Relaxed structures: Ag4CuIn

In Ag4CuIn, every Ag atom was replaced by Pd or Au. Each began in the structure of Ag4CuIn, and the atoms and the lattice relaxed within its symmetry.

Ag4CuIn (P3m1), relaxed in PBEsol:
{"group": "P3m1", "cell": {"a": 2.928, "c": 13.571}, "sites": [["Ag", "1b", "1/3", "2/3", 0.0832], ["Ag", "1b", "1/3", "2/3", 0.4227], ["Ag", "1c", "2/3", "1/3", 0.2533], ["Ag", "1c", "2/3", "1/3", 0.5929], ["Cu", "1b", "1/3", "2/3", 0.7445], ["In", "1c", "2/3", "1/3", 0.9034]]}

Ag4CuIn (P3m1), relaxed in r2SCAN:
{"group": "P3m1", "cell": {"a": 2.961, "c": 13.722}, "sites": [["Ag", "1b", "1/3", "2/3", 0.0831], ["Ag", "1b", "1/3", "2/3", 0.423], ["Ag", "1c", "2/3", "1/3", 0.2532], ["Ag", "1c", "2/3", "1/3", 0.5938], ["Cu", "1b", "1/3", "2/3", 0.7446], ["In", "1c", "2/3", "1/3", 0.9024]]}

Au4CuIn (P3m1), relaxed in r2SCAN:
{"group": "P3m1", "cell": {"a": 2.984, "c": 13.574}, "sites": [["Au", "1b", "1/3", "2/3", 0.078], ["Au", "1b", "1/3", "2/3", 0.4241], ["Au", "1c", "2/3", "1/3", 0.2519], ["Au", "1c", "2/3", "1/3", 0.5979], ["Cu", "1b", "1/3", "2/3", 0.7459], ["In", "1c", "2/3", "1/3", 0.9022]]}

Pd4CuIn (P3m1), held on the lattice of Ag4CuIn, spin-polarized, relaxed in PBEsol:
{"group": "P3m1", "cell": {"a": 2.929, "c": 13.571}, "sites": [["Cu", "1b", "1/3", "2/3", 0.7397], ["In", "1c", "2/3", "1/3", 0.9161], ["Pd", "1b", "1/3", "2/3", 0.0829], ["Pd", "1b", "1/3", "2/3", 0.4198], ["Pd", "1c", "2/3", "1/3", 0.2538], ["Pd", "1c", "2/3", "1/3", 0.5877]]}
